Relaxed structures: FeCo3Ga4

In FeCo3Ga4, one Ga atom in 16 (next to 4 Co and 4 Fe) was replaced by Si, Sn or Hg. All runs used one cell of 32 atoms, in which the atoms and the lattice relaxed.

FeCo3Ga4 (P4/mmm), spin-polarized, relaxed in PBEsol:
{"group": "P4/mmm", "cell": {"a": 2.843, "c": 11.352}, "sites": [["Co", "1b", 0, 0, 0.5], ["Co", "2g", 0, 0, 0.2517], ["Fe", "1a", 0, 0, 0], ["Ga", "2h", 0.5, 0.5, 0.1237], ["Ga", "2h", 0.5, 0.5, 0.3746]]}

Si substituting for Ga (next to 4 Co and 4 Fe) in FeCo3Ga4 (P4/mmm), 1 in 16, spin-polarized, relaxed in PBEsol:
{"group": "I4mm", "cell": {"a": 5.674, "c": 22.635}, "sites": [["Co", "8c", 0.2438, 0.2438, 0.3743], ["Co", "8c", 0.249, 0.249, 0.9996], ["Co", "8c", 0.2492, 0.2492, 0.6246], ["Fe", "8c", 0.2452, 0.2452, 0.2517], ["Ga", "2a", 0, 0, 0.0629], ["Ga", "2a", 0, 0, 0.1875], ["Ga", "2a", 0, 0, 0.4381], ["Ga", "2a", 0, 0, 0.5626], ["Ga", "2a", 0, 0, 0.6896], ["Ga", "2a", 0, 0, 0.8118], ["Ga", "2a", 0, 0, 0.9357], ["Ga", "4b", 0, 0.5, 0.0628], ["Ga", "4b", 0, 0.5, 0.1889], ["Ga", "4b", 0, 0.5, 0.3119], ["Ga", "4b", 0, 0.5, 0.4368], ["Si", "2a", 0, 0, 0.3098]]}

Si substituting for Ga (next to 4 Co and 4 Fe) in FeCo3Ga4 (P4/mmm), 1 in 16, spin-polarized, relaxed in r2SCAN (doubtful):
{"group": "I4mm", "cell": {"a": 5.663, "c": 23.783}, "sites": [["Co", "8c", 0.2456, 0.2456, 0.3769], ["Co", "8c", 0.2474, 0.2474, 0.6213], ["Co", "8c", 0.249, 0.249, 0.9995], ["Fe", "8c", 0.2355, 0.2355, 0.2518], ["Ga", "2a", 0, 0, 0.0606], ["Ga", "2a", 0, 0, 0.1779], ["Ga", "2a", 0, 0, 0.4405], ["Ga", "2a", 0, 0, 0.5599], ["Ga", "2a", 0, 0, 0.6836], ["Ga", "2a", 0, 0, 0.8181], ["Ga", "2a", 0, 0, 0.9385], ["Ga", "4b", 0, 0.5, 0.0602], ["Ga", "4b", 0, 0.5, 0.1808], ["Ga", "4b", 0, 0.5, 0.3194], ["Ga", "4b", 0, 0.5, 0.4391], ["Si", "2a", 0, 0, 0.3238]]}

Sn substituting for Ga (next to 4 Co and 4 Fe) in FeCo3Ga4 (P4/mmm), 1 in 16, spin-polarized, relaxed in PBEsol:
{"group": "I4mm", "cell": {"a": 5.72, "c": 22.829}, "sites": [["Co", "8c", 0.2448, 0.2448, 0.8776], ["Co", "8c", 0.2496, 0.2496, 0.1236], ["Co", "8c", 0.2496, 0.2496, 0.5007], ["Fe", "8c", 0.2454, 0.2454, 0.7481], ["Ga", "2a", 0, 0, 0.0626], ["Ga", "2a", 0, 0, 0.1865], ["Ga", "2a", 0, 0, 0.4392], ["Ga", "2a", 0, 0, 0.563], ["Ga", "2a", 0, 0, 0.686], ["Ga", "2a", 0, 0, 0.8117], ["Ga", "2a", 0, 0, 0.9397], ["Ga", "4b", 0, 0.5, 0.0628], ["Ga", "4b", 0, 0.5, 0.1872], ["Ga", "4b", 0, 0.5, 0.3113], ["Ga", "4b", 0, 0.5, 0.4383], ["Sn", "2a", 0, 0, 0.3122]]}

Sn substituting for Ga (next to 4 Co and 4 Fe) in FeCo3Ga4 (P4/mmm), 1 in 16, spin-polarized, relaxed in r2SCAN (doubtful):
{"group": "I4mm", "cell": {"a": 5.716, "c": 23.924}, "sites": [["Co", "8c", 0.2477, 0.2477, 0.8821], ["Co", "8c", 0.2483, 0.2483, 0.1197], ["Co", "8c", 0.2497, 0.2497, 0.501], ["Fe", "8c", 0.2374, 0.2374, 0.7472], ["Ga", "2a", 0, 0, 0.06], ["Ga", "2a", 0, 0, 0.1795], ["Ga", "2a", 0, 0, 0.4418], ["Ga", "2a", 0, 0, 0.5606], ["Ga", "2a", 0, 0, 0.6765], ["Ga", "2a", 0, 0, 0.8214], ["Ga", "2a", 0, 0, 0.9418], ["Ga", "4b", 0, 0.5, 0.0603], ["Ga", "4b", 0, 0.5, 0.1784], ["Ga", "4b", 0, 0.5, 0.3209], ["Ga", "4b", 0, 0.5, 0.4413], ["Sn", "2a", 0, 0, 0.3165]]}

Hg substituting for Ga (next to 4 Co and 4 Fe) in FeCo3Ga4 (P4/mmm), 1 in 16, spin-polarized, relaxed in PBEsol:
{"group": "I4mm", "cell": {"a": 5.624, "c": 23.99}, "sites": [["Co", "8c", 0.246, 0.246, 0.8814], ["Co", "8c", 0.2461, 0.2461, 0.1212], ["Co", "8c", 0.2489, 0.2489, 0.5013], ["Fe", "8c", 0.2306, 0.2306, 0.7467], ["Ga", "2a", 0, 0, 0.0605], ["Ga", "2a", 0, 0, 0.1858], ["Ga", "2a", 0, 0, 0.4395], ["Ga", "2a", 0, 0, 0.5616], ["Ga", "2a", 0, 0, 0.6773], ["Ga", "2a", 0, 0, 0.8191], ["Ga", "2a", 0, 0, 0.9412], ["Ga", "4b", 0, 0.5, 0.0613], ["Ga", "4b", 0, 0.5, 0.1824], ["Ga", "4b", 0, 0.5, 0.3166], ["Ga", "4b", 0, 0.5, 0.4404], ["Hg", "2a", 0, 0, 0.3113]]}

Hg substituting for Ga (next to 4 Co and 4 Fe) in FeCo3Ga4 (P4/mmm), 1 in 16, spin-polarized, relaxed in r2SCAN (doubtful):
{"group": "I4mm", "cell": {"a": 5.723, "c": 23.953}, "sites": [["Co", "8c", 0.2459, 0.2459, 0.1202], ["Co", "8c", 0.2494, 0.2494, 0.8823], ["Co", "8c", 0.2498, 0.2498, 0.5009], ["Fe", "8c", 0.2231, 0.2231, 0.7475], ["Ga", "2a", 0, 0, 0.0597], ["Ga", "2a", 0, 0, 0.1819], ["Ga", "2a", 0, 0, 0.4409], ["Ga", "2a", 0, 0, 0.56], ["Ga", "2a", 0, 0, 0.6731], ["Ga", "2a", 0, 0, 0.825], ["Ga", "2a", 0, 0, 0.9414], ["Ga", "4b", 0, 0.5, 0.0603], ["Ga", "4b", 0, 0.5, 0.1788], ["Ga", "4b", 0, 0.5, 0.3216], ["Ga", "4b", 0, 0.5, 0.4415], ["Hg", "2a", 0, 0, 0.3101]]}
